Relaxed structures: Al4TiGeO10

In Al4TiGeO10, one O atom in 30 (next to 2 Al and 1 Ti) was replaced by N, F or Se. All runs used one cell of 48 atoms, in which the atoms and the lattice relaxed.

N substituting for O (next to 2 Al and 1 Ti) in Al4TiGeO10 (Amm2), 1 in 30, spin-polarized, relaxed in HSE06:
48
Lattice="0.0053 5.3758 4.6709 0.0053 -5.3758 4.6709 9.5611 0 0.0108" pbc="T T T"
Ge 4.763 -1.814 1.699
Ge 4.763 1.814 1.699
O 1.812 0 1.765
O 7.761 0 1.897
O 0.01 -1.816 2.145
O 0.01 1.816 2.145
O 4.77 0 2.338
O 3.174 -1.801 2.907
Ti 0.021 0 2.892
O 3.174 1.801 2.907
O 6.356 -1.797 2.958
O 6.356 1.797 2.958
Al 6.438 0 3.334
Al 2.982 -3.591 3.363
Al 6.58 -3.583 3.402
Al 2.979 0 3.355
Al 2.982 3.591 3.363
Al 6.58 3.583 3.402
O 1.294 -3.571 4.236
O 1.313 0 4.238
O 1.294 3.571 4.236
O 8.279 -3.603 4.277
O 8.279 3.603 4.277
N 8.49 0 4.353
O 3.508 -3.567 5.106
O 6.072 -3.601 5.149
O 3.532 0 5.1
O 6.103 0 5.107
O 3.508 3.567 5.106
O 6.072 3.601 5.149
Al 1.871 -3.572 5.957
Al 7.705 -3.571 6.001
Al 1.892 0 5.954
Al 7.687 0 6.039
Al 1.871 3.572 5.957
Al 7.705 3.571 6.001
Ge 4.794 0 6.362
O 1.78 -1.781 6.452
O 7.774 -1.803 6.512
O 1.78 1.781 6.452
O 7.774 1.803 6.512
O 9.556 0 6.93
O 4.787 -1.776 7.009
O 4.787 1.776 7.009
Ti 9.566 -1.797 7.634
O 3.168 0 7.584
O 6.403 0 7.601
Ti 9.566 1.797 7.634

N substituting for O (next to 2 Al and 1 Ti) in Al4TiGeO10 (Amm2), 1 in 30, spin-polarized, relaxed in PBEsol:
48
Lattice="0.0018 5.416 4.6905 0.0018 -5.416 4.6905 9.5341 0 0.0036" pbc="T T T"
Ge 4.755 -1.818 1.71
Ge 4.755 1.818 1.71
O 1.801 0 1.783
O 7.743 0 1.846
O 0.003 -1.83 2.14
O 0.003 1.83 2.14
O 4.762 0 2.373
O 3.147 -1.81 2.933
Ti 0.001 0 2.879
O 3.147 1.81 2.933
O 6.372 -1.808 2.958
O 6.372 1.808 2.958
Al 2.975 -3.614 3.38
Al 6.557 -3.611 3.404
Al 2.97 0 3.37
Al 6.479 0 3.355
Al 2.975 3.614 3.38
Al 6.557 3.611 3.404
O 1.28 -3.601 4.257
O 8.258 -3.625 4.281
O 1.263 0 4.27
N 8.432 0 4.331
O 1.28 3.601 4.257
O 8.258 3.625 4.281
O 3.488 -3.6 5.134
O 3.493 0 5.126
O 6.076 0 5.125
O 3.488 3.6 5.134
O 6.054 -3.619 5.16
O 6.054 3.619 5.16
Al 1.849 -3.601 5.993
Al 7.691 -3.589 6.017
Al 1.852 0 5.998
Al 7.681 0 6.045
Al 1.849 3.601 5.993
Al 7.691 3.589 6.017
Ge 4.77 0 6.396
O 1.772 -1.798 6.48
O 7.751 -1.806 6.52
O 1.772 1.798 6.48
O 7.751 1.806 6.52
O 0.005 0 6.932
O 4.769 -1.798 7.063
O 4.769 1.798 7.063
Ti 9.534 -1.812 7.644
O 3.147 0 7.624
O 6.382 0 7.633
Ti 9.534 1.812 7.644

N substituting for O (next to 2 Al and 1 Ti) in Al4TiGeO10 (Amm2), 1 in 30, spin-polarized, relaxed in r2SCAN:
48
Lattice="0.0044 5.3832 4.6783 0.0044 -5.3832 4.6783 9.5701 0 0.0089" pbc="T T T"
Ge 4.769 -1.814 1.703
Ge 4.769 1.814 1.703
O 1.819 0 1.765
O 7.766 0 1.881
O 0.008 -1.818 2.133
O 0.008 1.818 2.133
O 4.776 0 2.349
O 3.171 -1.802 2.921
Ti 0.017 0 2.887
O 3.171 1.802 2.921
O 6.372 -1.798 2.968
O 6.372 1.798 2.968
Al 6.455 0 3.346
Al 2.988 -3.594 3.372
Al 6.582 -3.588 3.407
Al 2.984 0 3.363
Al 2.988 3.594 3.372
Al 6.582 3.588 3.407
O 1.297 -3.577 4.244
O 1.308 0 4.246
O 1.297 3.577 4.244
O 8.284 -3.609 4.281
O 8.284 3.609 4.281
N 8.482 0 4.351
O 3.512 -3.573 5.117
O 3.529 0 5.112
O 6.101 0 5.117
O 3.512 3.573 5.117
O 6.076 -3.605 5.157
O 6.076 3.605 5.157
Al 1.87 -3.578 5.968
Al 7.714 -3.575 6.007
Al 1.883 0 5.967
Al 7.694 0 6.044
Al 1.87 3.578 5.968
Al 7.714 3.575 6.007
Ge 4.794 0 6.375
O 1.788 -1.785 6.457
O 7.774 -1.803 6.513
O 1.788 1.785 6.457
O 7.774 1.803 6.513
O 9.57 0 6.919
O 4.791 -1.781 7.028
O 4.791 1.781 7.028
Ti 9.574 -1.801 7.637
O 3.167 0 7.605
O 6.411 0 7.619
Ti 9.574 1.801 7.637

F substituting for O (next to 2 Al and 1 Ti) in Al4TiGeO10 (Amm2), 1 in 30, spin-polarized, relaxed in HSE06:
48
Lattice="-0.0019 5.383 4.6693 -0.0019 -5.383 4.6693 9.5619 0 -0.0038" pbc="T T T"
Ge 4.769 -1.807 1.696
O 1.797 0 1.727
Ge 4.769 1.807 1.696
O 7.788 0 1.88
O 0.006 -1.871 2.115
O 0.006 1.871 2.115
O 4.774 0 2.343
Ti 0.108 0 2.845
O 3.159 -1.795 2.9
O 3.159 1.795 2.9
O 6.379 -1.789 2.963
O 6.379 1.789 2.963
Al 6.465 0 3.347
Al 2.982 -3.59 3.362
Al 6.569 -3.575 3.396
Al 2.974 0 3.362
Al 2.982 3.59 3.362
Al 6.569 3.575 3.396
O 1.291 -3.577 4.222
O 8.272 -3.586 4.245
O 1.291 3.577 4.222
O 8.272 3.586 4.245
O 1.306 0 4.252
F 8.259 0 4.368
O 3.504 -3.559 5.104
O 6.07 -3.614 5.145
O 3.534 0 5.101
O 6.077 0 5.126
O 3.504 3.559 5.104
O 6.07 3.614 5.145
Al 1.858 -3.561 5.947
Al 1.902 0 5.94
Al 1.858 3.561 5.947
Al 7.715 -3.59 5.984
Al 7.715 3.59 5.984
Al 7.636 0 6.086
O 1.789 -1.763 6.45
Ge 4.779 0 6.375
O 1.789 1.763 6.45
O 7.747 -1.797 6.467
O 7.747 1.797 6.467
O 9.498 0 6.862
O 4.789 -1.794 7.017
O 4.789 1.794 7.017
Ti 9.554 -1.794 7.596
O 3.195 0 7.593
O 6.396 0 7.611
Ti 9.554 1.794 7.596

F substituting for O (next to 2 Al and 1 Ti) in Al4TiGeO10 (Amm2), 1 in 30, spin-polarized, relaxed in PBEsol:
48
Lattice="-0.002 5.4159 4.6844 -0.002 -5.4159 4.6844 9.5561 0 -0.0041" pbc="T T T"
Ge 4.771 -1.821 1.707
O 1.788 0 1.73
Ge 4.771 1.821 1.707
O 7.792 0 1.888
O 0.005 -1.842 2.145
O 0.005 1.842 2.145
O 4.766 0 2.378
Ti 0.116 0 2.82
O 3.139 -1.804 2.915
O 3.139 1.804 2.915
O 6.39 -1.802 2.975
O 6.39 1.802 2.975
Al 2.973 -3.613 3.375
Al 6.574 -3.602 3.406
Al 2.982 0 3.373
Al 6.47 0 3.362
Al 2.973 3.613 3.375
Al 6.574 3.602 3.406
O 1.293 -3.603 4.245
O 1.269 0 4.246
O 1.293 3.603 4.245
O 8.273 -3.615 4.264
F 8.259 0 4.348
O 8.273 3.615 4.264
O 3.505 -3.584 5.123
O 3.502 0 5.12
O 6.076 0 5.142
O 3.505 3.584 5.123
O 6.072 -3.644 5.162
O 6.072 3.644 5.162
Al 1.858 -3.578 5.967
Al 7.717 -3.612 6.006
Al 1.855 0 5.971
Al 1.858 3.578 5.967
Al 7.717 3.612 6.006
Al 7.65 0 6.103
Ge 4.766 0 6.397
O 1.783 -1.782 6.46
O 7.748 -1.809 6.475
O 1.783 1.782 6.46
O 7.748 1.809 6.475
O 9.512 0 6.839
O 4.783 -1.804 7.062
O 4.783 1.804 7.062
Ti 9.55 -1.806 7.603
O 3.173 0 7.619
O 6.406 0 7.635
Ti 9.55 1.806 7.603

F substituting for O (next to 2 Al and 1 Ti) in Al4TiGeO10 (Amm2), 1 in 30, spin-polarized, relaxed in r2SCAN:
48
Lattice="-0.0019 5.3886 4.6737 -0.0019 -5.3886 4.6737 9.571 0 -0.0038" pbc="T T T"
Ge 4.777 -1.809 1.701
O 1.802 0 1.726
Ge 4.777 1.809 1.701
O 7.793 0 1.877
O 0.004 -1.855 2.119
O 0.004 1.855 2.119
O 4.778 0 2.357
Ti 0.108 0 2.832
O 3.155 -1.796 2.912
O 3.155 1.796 2.912
O 6.393 -1.792 2.974
O 6.393 1.792 2.974
Al 2.986 -3.594 3.369
Al 6.576 -3.582 3.401
Al 2.983 0 3.368
Al 6.475 0 3.357
Al 2.986 3.594 3.369
Al 6.576 3.582 3.401
O 1.3 -3.583 4.232
O 1.29 0 4.246
O 1.3 3.583 4.232
O 8.279 -3.594 4.252
O 8.279 3.594 4.252
F 8.257 0 4.355
O 3.513 -3.564 5.112
O 3.521 0 5.109
O 6.076 0 5.133
O 3.513 3.564 5.112
O 6.076 -3.622 5.153
O 6.076 3.622 5.153
Al 1.878 0 5.949
Al 1.865 -3.564 5.952
Al 7.724 -3.594 5.989
Al 1.865 3.564 5.952
Al 7.724 3.594 5.989
Al 7.646 0 6.087
O 1.796 -1.769 6.448
Ge 4.774 0 6.381
O 1.796 1.769 6.448
O 7.751 -1.799 6.462
O 7.751 1.799 6.462
O 9.52 0 6.835
O 4.793 -1.796 7.031
O 4.793 1.796 7.031
Ti 9.565 -1.797 7.595
O 3.192 0 7.609
O 6.411 0 7.623
Ti 9.565 1.797 7.595

Se substituting for O (next to 2 Al and 1 Ti) in Al4TiGeO10 (Amm2), 1 in 30, relaxed in HSE06:
48
Lattice="-0.1437 5.1964 4.8382 -0.1437 -5.1964 4.8382 9.9767 0 -0.2921" pbc="T T T"
O 8.364 0 1.41
Ge 5 -1.736 1.493
Ge 5 1.736 1.493
O 1.812 0 1.606
O 0.073 -1.846 2.116
O 4.648 0 2.122
O 0.073 1.846 2.116
Ti 0.148 0 2.658
O 3.101 -1.812 2.845
O 3.101 1.812 2.845
Ti 9.78 -3.406 2.923
O 6.379 -1.585 2.887
O 6.379 1.585 2.887
Ti 9.78 3.406 2.923
Al 3.067 0 3.239
Al 6.705 -3.366 3.326
Al 6.705 3.366 3.326
Al 2.887 -3.503 3.448
Al 2.887 3.503 3.448
Al 6.544 0 3.632
O 1.435 0 4.063
O 8.452 -3.25 4.175
O 8.452 3.25 4.175
Se 8.803 0 4.312
O 1.224 -3.408 4.356
O 1.224 3.408 4.356
O 6.187 -3.504 5.118
O 3.579 0 5.14
O 6.187 3.504 5.118
O 3.481 -3.323 5.187
O 3.481 3.323 5.187
O 6.139 0 5.344
Al 7.891 -3.474 5.849
Al 1.895 0 5.77
Al 7.891 3.474 5.849
Al 1.839 -3.319 6.111
Al 1.839 3.319 6.111
Al 7.678 0 6.389
Ge 4.744 0 6.511
O 7.801 -1.859 6.634
O 1.632 -1.523 6.636
O 1.632 1.523 6.636
O 7.801 1.859 6.634
O 4.924 -1.755 7.057
O 4.924 1.755 7.057
O 9.383 0 7.315
O 6.527 0 7.83
O 3.352 0 7.887

Se substituting for O (next to 2 Al and 1 Ti) in Al4TiGeO10 (Amm2), 1 in 30, relaxed in PBEsol:
48
Lattice="-0.1142 5.2827 4.8297 -0.1142 -5.2827 4.8297 9.8667 0 -0.2341" pbc="T T T"
O 8.268 0 1.433
Ge 4.943 -1.789 1.569
O 1.833 0 1.612
Ge 4.943 1.789 1.569
O 0.07 -1.866 2.078
O 0.07 1.866 2.078
O 4.707 0 2.259
Ti 0.139 0 2.634
O 3.103 -1.82 2.85
O 6.345 -1.662 2.935
O 6.345 1.662 2.935
O 3.103 1.82 2.85
Al 3.039 0 3.272
Al 2.942 -3.545 3.435
Al 6.671 -3.442 3.384
Al 6.671 3.442 3.384
Al 2.942 3.545 3.435
Al 6.37 0 3.593
O 1.403 0 4.081
O 8.418 -3.32 4.207
O 8.418 3.32 4.207
O 1.253 -3.455 4.34
Se 8.658 0 4.292
O 1.253 3.455 4.34
O 6.163 -3.55 5.173
O 3.491 -3.388 5.197
O 3.542 0 5.157
O 3.491 3.388 5.197
O 6.163 3.55 5.173
O 6.079 0 5.36
Al 1.857 0 5.807
Al 7.874 -3.522 5.908
Al 7.874 3.522 5.908
Al 1.833 -3.389 6.098
Al 1.833 3.389 6.098
Al 7.64 0 6.399
Ge 4.709 0 6.547
O 1.636 -1.576 6.63
O 1.636 1.576 6.63
O 7.762 -1.864 6.651
O 7.762 1.864 6.651
O 4.834 -1.767 7.154
O 4.834 1.767 7.154
O 9.373 0 7.295
Ti 9.618 -1.803 7.747
Ti 9.618 1.803 7.747
O 3.295 0 7.891
O 6.493 0 7.862

Se substituting for O (next to 2 Al and 1 Ti) in Al4TiGeO10 (Amm2), 1 in 30, relaxed in r2SCAN:
48
Lattice="-0.1399 5.2144 4.8422 -0.1399 -5.2144 4.8422 9.9642 0 -0.2848" pbc="T T T"
O 8.346 0 1.396
Ge 5.005 -1.749 1.509
Ge 5.005 1.749 1.509
O 1.826 0 1.606
O 0.069 -1.852 2.09
O 0.069 1.852 2.09
O 4.673 0 2.166
Ti 0.138 0 2.653
Ti 9.787 -3.421 2.913
O 3.093 -1.814 2.859
O 6.372 -1.607 2.909
O 6.372 1.607 2.909
O 3.093 1.814 2.859
Ti 9.787 3.421 2.913
Al 6.705 -3.386 3.339
Al 3.06 0 3.252
Al 6.705 3.386 3.339
Al 2.905 -3.511 3.458
Al 2.905 3.511 3.458
Al 6.481 0 3.626
O 1.425 0 4.07
O 8.453 -3.259 4.175
O 8.453 3.259 4.175
Se 8.763 0 4.298
O 1.237 -3.418 4.362
O 1.237 3.418 4.362
O 6.191 -3.516 5.134
O 6.191 3.516 5.134
O 3.491 -3.334 5.203
O 3.565 0 5.152
O 3.491 3.334 5.203
O 6.118 0 5.354
Al 1.876 0 5.78
Al 7.907 -3.48 5.855
Al 7.907 3.48 5.855
Al 1.839 -3.334 6.12
Al 1.839 3.334 6.12
Al 7.671 0 6.389
Ge 4.729 0 6.525
O 7.791 -1.86 6.634
O 1.633 -1.531 6.643
O 1.633 1.531 6.643
O 7.791 1.86 6.634
O 4.906 -1.755 7.086
O 4.906 1.755 7.086
O 9.386 0 7.303
O 6.538 0 7.848
O 3.346 0 7.914
